Computed properties of NbNi2In (P4/mmm)

The starting structure is that of TiNi2Sn (P4/mmm), with Ti replaced by Nb and Sn replaced by In.

The geometry is from PBEsol (VASP, 450 eV cutoff) under symmetry constraints. Single-point runs followed with rSCAN (VASP). Values from the machine-learned potential PET-OMat-S follow a separate relaxation.

Computing times, on virtual CPUs of a shared server
Method | k-points | One run
PBEsol (VASP) | 12×12×7 | 65 s on 1 CPU
rSCAN (VASP) | 12×12×7 | 6 min on 1 CPU
PET-OMat-S | n/a | under 1 s on 1 CPU
One run is the wall time to compute the 4-atom cell from scratch, at fixed geometry with those k-points, plus any analysis of its bands, orbitals and charges, which differs between methods.

The density of states is a broadened average over interpolated bands, and can be 20% or more from the value at the Fermi level itself. The properties listed below are for a state with no moment on Ni. The Fermi velocity is from interpolated bands, which at times puts it 10 to 20% too low.

The crystal is tetragonal (P4/mmm). Its primitive cell in extended XYZ format, in Å:
4
Lattice="3.1331 0 0 0 3.1331 0 0 0 6.0224" pbc="T T T"
Ni 1.567 1.567 1.698
Ni 1.567 1.567 4.325
Nb 0 0 3.011
In 0 0 0

Property | PBEsol | PET-OMat-S | rSCAN
Formation energy (eV/atom) | −0.162 | −0.126 | n/a
Volume per atom (Å³) | 14.78 | 15.46 | n/a
Bulk modulus (GPa) | n/a | 126 | n/a
Density of states at E_F (states/eV per atom) | 0.74 | n/a | 0.64
Mean Fermi velocity (10⁵ m/s) | 3.1 | n/a | 3.5

It has no band gap in PBEsol, and the states at the Fermi level are mainly Ni d and Nb d.

At 0 K, PET-OMat-S finds no imaginary vibration in a supercell of 16 atoms.